Relaxed structures: MgIn2Se4

In MgIn2Se4, one In atom in 10 (site 1 of 2) was replaced by Ge or Hg. All runs used one cell of 35 atoms, in which the atoms and the lattice relaxed.

Ge substituting for In (site 1 of 2) in MgIn2Se4 (I-4), 1 in 10, spin-polarized, relaxed in r2SCAN:
{"group": "I-4", "cell": {"a": 13.142, "c": 11.66}, "sites": [["Ge", "2b", 0, 0, 0.5], ["In", "2c", 0, 0.5, 0.25], ["In", "8g", 0.0995, 0.1999, 0.7498], ["In", "8g", 0.0996, 0.7, 0.0003], ["Mg", "2a", 0, 0, 0], ["Mg", "8g", 0.0998, 0.7009, 0.5001], ["Se", "8g", 0.0401, 0.8497, 0.3699], ["Se", "8g", 0.0459, 0.3597, 0.6325], ["Se", "8g", 0.0547, 0.3403, 0.133], ["Se", "8g", 0.06, 0.8541, 0.8673], ["Se", "8g", 0.2404, 0.2463, 0.3669]]}

Ge substituting for In (site 1 of 2) in MgIn2Se4 (I-4), 1 in 10, spin-polarized, relaxed in PBEsol:
{"group": "I-4", "cell": {"a": 12.964, "c": 11.555}, "sites": [["Ge", "2b", 0, 0, 0.5], ["In", "2c", 0, 0.5, 0.25], ["In", "8g", 0.0989, 0.2002, 0.7499], ["In", "8g", 0.0995, 0.7002, 0.0006], ["Mg", "2a", 0, 0, 0], ["Mg", "8g", 0.1001, 0.7005, 0.5], ["Se", "8g", 0.0358, 0.8498, 0.368], ["Se", "8g", 0.0446, 0.3644, 0.6355], ["Se", "8g", 0.0561, 0.3354, 0.1371], ["Se", "8g", 0.0649, 0.8556, 0.8639], ["Se", "8g", 0.2362, 0.2451, 0.3632]]}

Hg substituting for In (site 1 of 2) in MgIn2Se4 (I-4), 1 in 10, spin-polarized, relaxed in r2SCAN:
{"group": "I-4", "cell": {"a": 13.174, "c": 11.62}, "sites": [["Hg", "2b", 0, 0, 0.5], ["In", "2c", 0, 0.5, 0.25], ["In", "8g", 0.1013, 0.7008, 0.9988], ["In", "8g", 0.1022, 0.1984, 0.7491], ["Mg", "2a", 0, 0, 0], ["Mg", "8g", 0.0989, 0.6991, 0.4988], ["Se", "8g", 0.0398, 0.8419, 0.3647], ["Se", "8g", 0.0467, 0.3593, 0.6337], ["Se", "8g", 0.0521, 0.3397, 0.1328], ["Se", "8g", 0.0585, 0.8543, 0.8663], ["Se", "8g", 0.2398, 0.2443, 0.3689]]}

Hg substituting for In (site 1 of 2) in MgIn2Se4 (I-4), 1 in 10, spin-polarized, relaxed in PBEsol:
{"group": "I-4", "cell": {"a": 12.942, "c": 11.563}, "sites": [["Hg", "2b", 0, 0, 0.5], ["In", "2c", 0, 0.5, 0.25], ["In", "8g", 0.1007, 0.7002, 0.999], ["In", "8g", 0.1025, 0.1979, 0.7494], ["Mg", "2a", 0, 0, 0], ["Mg", "8g", 0.0981, 0.7012, 0.4986], ["Se", "8g", 0.0337, 0.8419, 0.3603], ["Se", "8g", 0.0451, 0.3635, 0.6373], ["Se", "8g", 0.0547, 0.3355, 0.1357], ["Se", "8g", 0.0635, 0.8555, 0.8631], ["Se", "8g", 0.2345, 0.2432, 0.3656]]}
